Relaxed structures: ZrS3

In ZrS3, a fraction x of the S atoms was replaced by Te. Every composition used one cell of 8 atoms with 6 of these sites, and the atoms and the lattice relaxed.

ZrS3 (P21/m), relaxed in r2SCAN+D3(BJ) (VASP):
{"group": "P2_1/m", "cell": {"a": 5.135, "b": 3.632, "c": 8.983, "beta": 97.27}, "sites": [["S", "2e", 0.0261, 0.75, 0.8289], ["S", "2e", 0.2624, 0.25, 0.5545], ["S", "2e", 0.374, 0.25, 0.1674], ["Zr", "2e", 0.2158, 0.75, 0.345]]}

ZrS3 (P21/m), relaxed in rev-vdW-DF2 (VASP):
{"group": "P2_1/m", "cell": {"a": 5.131, "b": 3.624, "c": 8.979, "beta": 97.15}, "sites": [["S", "2e", 0.0283, 0.75, 0.8295], ["S", "2e", 0.2624, 0.25, 0.5554], ["S", "2e", 0.3776, 0.25, 0.1664], ["Zr", "2e", 0.2163, 0.75, 0.3446]]}

ZrTeS2 (Pm), relaxed in rev-vdW-DF2 (VASP):
{"group": "Pm", "cell": {"a": 5.445, "b": 3.687, "c": 9.443, "beta": 99.12}, "sites": [["S", "1a", 0.9323, 0, 0.1807], ["S", "1b", 0.0289, 0.5, 0.8304], ["S", "1b", 0.6448, 0.5, 0.833], ["S", "1b", 0.7298, 0.5, 0.4564], ["Te", "1a", 0.2618, 0, 0.5659], ["Te", "1a", 0.4194, 0, 0.1418], ["Zr", "1a", 0.789, 0, 0.6661], ["Zr", "1b", 0.194, 0.5, 0.3257]]}

ZrTeS2 (Pm), relaxed in LDA (SIESTA):
{"group": "Pm", "cell": {"a": 5.387, "b": 3.64, "c": 9.181, "beta": 99.37}, "sites": [["S", "1a", 0.9274, 0, 0.1774], ["S", "1b", 0.0344, 0.5, 0.8342], ["S", "1b", 0.6447, 0.5, 0.8376], ["S", "1b", 0.7293, 0.5, 0.4541], ["Te", "1a", 0.2628, 0, 0.5682], ["Te", "1a", 0.4192, 0, 0.1362], ["Zr", "1a", 0.7904, 0, 0.6688], ["Zr", "1b", 0.1918, 0.5, 0.3233]]}

ZrTe2S (P21/m), relaxed in rev-vdW-DF2 (VASP):
{"group": "P2_1/m", "cell": {"a": 5.484, "b": 3.806, "c": 10.036, "beta": 101.45}, "sites": [["S", "2e", 0.0875, 0.75, 0.8161], ["Te", "2e", 0.2726, 0.25, 0.5539], ["Te", "2e", 0.3853, 0.25, 0.1444], ["Zr", "2e", 0.1788, 0.75, 0.316]]}

ZrTe2S (P21/m), relaxed in LDA (SIESTA):
{"group": "P2_1/m", "cell": {"a": 5.441, "b": 3.76, "c": 9.81, "beta": 101.74}, "sites": [["S", "2e", 0.0916, 0.75, 0.8185], ["Te", "2e", 0.273, 0.25, 0.5552], ["Te", "2e", 0.3856, 0.25, 0.1398], ["Zr", "2e", 0.1766, 0.75, 0.3132]]}

Zr2Te5S (Pm), relaxed in rev-vdW-DF2 (VASP):
{"group": "Pm", "cell": {"a": 5.821, "b": 3.873, "c": 10.055, "beta": 98.1}, "sites": [["S", "1a", 0.9689, 0, 0.1911], ["Te", "1a", 0.2626, 0, 0.5532], ["Te", "1a", 0.3801, 0, 0.1466], ["Te", "1b", 0.0795, 0.5, 0.8345], ["Te", "1b", 0.5913, 0.5, 0.8426], ["Te", "1b", 0.7288, 0.5, 0.4381], ["Zr", "1a", 0.7894, 0, 0.6673], ["Zr", "1b", 0.1993, 0.5, 0.3266]]}

Zr2Te5S (Pm), relaxed in LDA (SIESTA):
{"group": "Pm", "cell": {"a": 5.712, "b": 3.798, "c": 9.831, "beta": 99.9}, "sites": [["S", "1a", 0.9363, 0, 0.1825], ["Te", "1a", 0.2596, 0, 0.5523], ["Te", "1a", 0.3999, 0, 0.1487], ["Te", "1b", 0.0983, 0.5, 0.8387], ["Te", "1b", 0.61, 0.5, 0.8547], ["Te", "1b", 0.7212, 0.5, 0.437], ["Zr", "1a", 0.7932, 0, 0.6712], ["Zr", "1b", 0.1815, 0.5, 0.3148]]}

ZrTe3 (P21/m), relaxed in r2SCAN+D3(BJ) (VASP):
{"group": "P2_1/m", "cell": {"a": 5.891, "b": 3.934, "c": 10.214, "beta": 97.71}, "sites": [["Te", "2e", 0.0707, 0.75, 0.8305], ["Te", "2e", 0.2636, 0.25, 0.5532], ["Te", "2e", 0.4092, 0.25, 0.1631], ["Zr", "2e", 0.2109, 0.75, 0.3326]]}

ZrTe3 (P21/m), relaxed in LDA (SIESTA):
{"group": "P2_1/m", "cell": {"a": 5.875, "b": 3.843, "c": 9.949, "beta": 97.68}, "sites": [["Te", "2e", 0.0739, 0.75, 0.837], ["Te", "2e", 0.2639, 0.25, 0.5565], ["Te", "2e", 0.4134, 0.25, 0.1563], ["Zr", "2e", 0.2111, 0.75, 0.3298]]}
